Relaxed structures: ZrTiCl6

The amount of Se in ZrTiCl6 was varied, by putting it in place of one Cl atom in cells of 24 and 8 atoms. In each cell the atoms and the lattice relaxed.

Se substituting for Cl in ZrTiCl6 (P-31m), 5.56% Se, spin-polarized, relaxed in PBE+D3(BJ) (VASP):
24
Lattice="-3.1316 -5.4091 5.886 6.3426 0 5.9274 -3.1316 5.4091 5.886" pbc="T T T"
Ti 0.013 0 2.961
Cl -2.063 -3.739 4.344
Cl -2.063 3.739 4.344
Cl 0.988 -1.727 4.389
Cl -1.98 0 4.38
Se 4.235 0 4.36
Cl 0.988 1.727 4.389
Zr 0.009 0 5.909
Zr 6.281 0 5.891
Cl -0.97 -1.722 7.448
Cl 2.01 0 7.423
Cl -0.97 1.722 7.448
Ti 0.037 0 8.849
Cl 1.053 -1.718 10.229
Cl 1.053 1.718 10.229
Cl -1.932 0 10.266
Zr 0.077 0 11.785
Cl -0.879 -1.742 13.295
Cl 2.051 0 13.274
Cl -0.879 1.742 13.295
Cl 2.247 -3.681 13.396
Cl -4.292 0 13.363
Cl 2.247 3.681 13.396
Ti -0.007 0 14.81

Se substituting for Cl in ZrTiCl6 (P-31m), 16.7% Se, spin-polarized, relaxed in PBE+D3(BJ) (VASP):
8
Lattice="-0.0329 0 -6.0159 -3.1882 -5.3552 -0.0174 -3.1882 5.3552 -0.0174" pbc="T T T"
Cl -4.147 -3.625 -4.461
Cl -4.464 0 -4.486
Cl -4.147 3.625 -4.461
Ti -0.1 0 -2.949
Cl -5.323 -1.657 -1.613
Se -2.081 0 -1.589
Cl -5.323 1.657 -1.613
Zr -0.035 0 -0.025
